Relaxed structures: Hf3ZrBi2As2

Films of Hf3ZrBi2As2 with (11-20) faces were cut to different thicknesses. Each has the bulk's composition, and bare surfaces. The in-plane lattice was held at the bulk's, and all atoms relaxed.

The (11-20) surface of Hf3ZrBi2As2 (P3m1), 3.9 Å film, relaxed in r2SCAN:
16
Lattice="13.3958 0 0 0 6.8353 0 0 0 14.9503" pbc="T T F"
Bi 11.421 2.28 5.723
Bi 4.785 2.279 5.779
As 1.331 5.696 6.389
As 8.119 5.695 6.373
Zr 3.035 0.569 7.475
Hf 6.466 0.569 7.474
Hf 9.768 0.569 7.473
Hf 13.079 0.57 7.474
Zr 3.035 3.987 7.475
Hf 6.466 3.986 7.476
Hf 9.768 3.987 7.477
Hf 13.079 3.988 7.476
As 1.331 2.278 8.562
As 8.119 2.277 8.577
Bi 4.785 5.696 9.171
Bi 11.421 5.698 9.227

The (11-20) surface of Hf3ZrBi2As2 (P3m1), 3.9 Å film, relaxed in PBEsol:
16
Lattice="13.3572 0 0 0 6.7558 0 0 0 14.9503" pbc="T T F"
Bi 11.389 2.25 5.705
Bi 4.765 2.254 5.772
As 1.331 5.629 6.403
As 8.098 5.631 6.385
Zr 3.034 0.563 7.473
Hf 6.435 0.565 7.474
Hf 9.755 0.563 7.477
Hf 13.029 0.561 7.476
Zr 3.034 3.941 7.477
Hf 6.435 3.943 7.476
Hf 9.755 3.941 7.473
Hf 13.029 3.939 7.475
As 1.331 2.251 8.547
As 8.098 2.253 8.566
Bi 4.765 5.632 9.178
Bi 11.389 5.628 9.245

The (11-20) surface of Hf3ZrBi2As2 (P3m1), 5.9 Å film, relaxed in r2SCAN:
24
Lattice="13.3958 0 0 0 6.8353 0 0 0 16.9005" pbc="T T F"
Bi 11.423 1.375 6.09
Bi 4.786 3.173 6.118
As 1.333 5.669 6.423
As 8.111 5.712 6.423
Zr 2.774 1.024 6.693
Hf 6.697 1.025 6.801
Hf 9.504 3.535 6.764
Hf 13.355 3.494 6.801
Hf 9.58 0.239 8.45
Hf 13.311 0.171 8.45
As 1.407 2.241 8.45
As 8.087 2.324 8.45
Zr 2.905 4.33 8.45
Hf 6.629 4.424 8.45
Bi 11.42 4.796 8.45
Bi 4.707 6.649 8.45
Hf 6.697 1.025 10.099
Hf 9.504 3.535 10.136
Hf 13.355 3.494 10.1
Zr 2.774 1.024 10.207
As 1.333 5.669 10.477
As 8.111 5.712 10.477
Bi 11.423 1.375 10.81
Bi 4.786 3.173 10.782

The (11-20) surface of Hf3ZrBi2As2 (P3m1), 5.9 Å film, relaxed in PBEsol:
24
Lattice="13.3572 0 0 0 6.7558 0 0 0 16.9005" pbc="T T F"
Bi 11.391 1.307 6.156
Bi 4.762 3.166 6.208
As 1.323 5.601 6.417
As 8.093 5.637 6.411
Zr 2.751 1.017 6.689
Hf 6.699 1.026 6.783
Hf 13.32 3.427 6.802
Hf 9.475 3.466 6.757
Hf 9.528 0.209 8.45
Hf 13.287 0.162 8.45
As 1.432 2.232 8.45
As 8.053 2.306 8.45
Zr 2.875 4.349 8.45
Hf 6.619 4.416 8.45
Bi 11.386 4.713 8.45
Bi 4.701 6.632 8.45
Hf 6.699 1.026 10.117
Hf 13.32 3.427 10.099
Hf 9.475 3.466 10.144
Zr 2.751 1.017 10.211
As 1.323 5.601 10.483
As 8.093 5.637 10.489
Bi 11.391 1.307 10.745
Bi 4.762 3.166 10.692

The (11-20) surface of Hf3ZrBi2As2 (P3m1), 7.8 Å film, relaxed in r2SCAN:
32
Lattice="13.3958 0 0 0 6.8353 0 0 0 18.8508" pbc="T T F"
Bi 11.425 1.421 6.102
Bi 4.777 3.121 6.153
As 1.336 5.669 6.267
As 8.1 5.698 6.271
Zr 2.653 1.11 6.801
Hf 6.851 1.144 6.85
Hf 0.074 3.431 6.841
Hf 9.358 3.429 6.845
Hf 9.581 0.101 8.22
Hf 13.304 0.075 8.228
Hf 6.625 4.469 8.238
Zr 2.869 4.479 8.266
Bi 11.428 4.604 8.489
Bi 4.764 6.805 8.467
As 1.356 2.28 8.738
As 8.11 2.289 8.787
As 1.356 5.698 10.113
As 8.11 5.706 10.064
Bi 11.428 1.187 10.361
Bi 4.764 3.388 10.383
Zr 2.869 1.062 10.585
Hf 6.625 1.051 10.613
Hf 9.581 3.519 10.631
Hf 13.304 3.493 10.623
Hf 0.074 0.013 12.009
Hf 9.358 0.011 12.006
Hf 6.851 4.561 12.001
Zr 2.653 4.528 12.05
As 1.336 2.251 12.584
As 8.1 2.28 12.58
Bi 11.425 4.839 12.749
Bi 4.777 6.539 12.698

The (11-20) surface of Hf3ZrBi2As2 (P3m1), 7.8 Å film, relaxed in PBEsol:
32
Lattice="13.3572 0 0 0 6.7558 0 0 0 18.8508" pbc="T T F"
Bi 11.393 1.402 6.191
Bi 4.755 3.085 6.244
As 1.337 5.607 6.269
As 8.073 5.632 6.272
Zr 2.664 1.069 6.849
Hf 6.808 1.101 6.898
Hf 0.06 3.415 6.88
Hf 9.353 3.42 6.889
Hf 9.533 0.092 8.23
Hf 13.287 0.069 8.24
Hf 6.625 4.423 8.248
Zr 2.839 4.436 8.271
Bi 11.398 4.568 8.537
Bi 4.743 6.708 8.518
As 1.36 2.254 8.734
As 8.087 2.262 8.78
As 1.36 5.632 10.117
As 8.087 5.64 10.071
Bi 11.398 1.191 10.314
Bi 4.743 3.33 10.332
Hf 6.625 1.045 10.603
Zr 2.839 1.058 10.58
Hf 13.287 3.447 10.611
Hf 9.533 3.47 10.621
Hf 0.06 0.037 11.971
Hf 9.353 0.042 11.962
Zr 2.664 4.447 12.002
Hf 6.808 4.479 11.953
As 1.337 2.229 12.581
As 8.073 2.254 12.579
Bi 4.755 6.463 12.606
Bi 11.393 4.78 12.66

The (11-20) surface of Hf3ZrBi2As2 (P3m1), 9.8 Å film, relaxed in r2SCAN:
40
Lattice="13.3958 0 0 0 6.8353 0 0 0 20.801" pbc="T T F"
Bi 11.419 1.368 6.069
Bi 4.789 3.17 6.112
As 1.319 5.673 6.306
As 8.111 5.692 6.325
Zr 2.746 1.042 6.725
Hf 6.74 1.05 6.785
Hf 9.475 3.496 6.801
Hf 13.367 3.488 6.781
Hf 9.55 0.172 8.244
Zr 2.849 4.406 8.241
Hf 13.339 0.132 8.256
Hf 6.652 4.439 8.257
As 1.37 2.273 8.518
Bi 11.431 4.693 8.489
Bi 4.745 6.725 8.458
As 8.077 2.291 8.556
Hf 6.693 1.116 10.401
Zr 2.794 1.167 10.401
Bi 11.443 1.156 10.401
Bi 4.769 3.42 10.401
Hf 9.498 3.414 10.401
Hf 13.394 3.412 10.401
As 1.351 5.707 10.401
As 8.12 5.703 10.401
As 8.077 2.291 12.246
As 1.37 2.273 12.283
Bi 11.431 4.693 12.312
Bi 4.745 6.725 12.343
Hf 13.339 0.132 12.545
Hf 6.652 4.439 12.544
Hf 9.55 0.172 12.557
Zr 2.849 4.406 12.56
Hf 6.74 1.05 14.016
Hf 9.475 3.496 14
Hf 13.367 3.488 14.02
Zr 2.746 1.042 14.076
As 1.319 5.673 14.496
As 8.111 5.692 14.476
Bi 11.419 1.368 14.732
Bi 4.789 3.17 14.689

The (11-20) surface of Hf3ZrBi2As2 (P3m1), 9.8 Å film, relaxed in PBEsol:
40
Lattice="13.3572 0 0 0 6.7558 0 0 0 20.801" pbc="T T F"
Bi 11.376 1.312 6.182
Bi 4.759 3.154 6.253
As 1.316 5.595 6.319
As 8.088 5.626 6.339
Zr 2.722 1.026 6.742
Hf 6.74 1.059 6.8
Hf 9.44 3.442 6.816
Hf 13.338 3.416 6.797
Hf 9.49 0.108 8.322
Hf 13.326 0.106 8.302
Zr 2.804 4.44 8.329
Hf 6.656 4.437 8.325
As 1.396 2.257 8.537
Bi 11.41 4.615 8.506
Bi 4.736 6.685 8.477
As 8.062 2.268 8.577
Zr 2.778 1.117 10.401
Hf 6.679 1.098 10.401
Bi 11.41 1.125 10.401
Hf 0.004 3.362 10.401
Bi 4.746 3.392 10.401
Hf 9.475 3.396 10.401
As 1.325 5.641 10.401
As 8.089 5.635 10.401
As 8.062 2.268 12.224
As 1.396 2.257 12.264
Bi 11.41 4.615 12.295
Bi 4.736 6.685 12.324
Hf 9.49 0.108 12.479
Hf 13.326 0.106 12.499
Zr 2.804 4.44 12.472
Hf 6.656 4.437 12.476
Hf 6.74 1.059 14.001
Hf 9.44 3.442 13.985
Hf 13.338 3.416 14.004
Zr 2.722 1.026 14.059
Bi 4.759 3.154 14.549
As 1.316 5.595 14.482
As 8.088 5.626 14.462
Bi 11.376 1.312 14.619
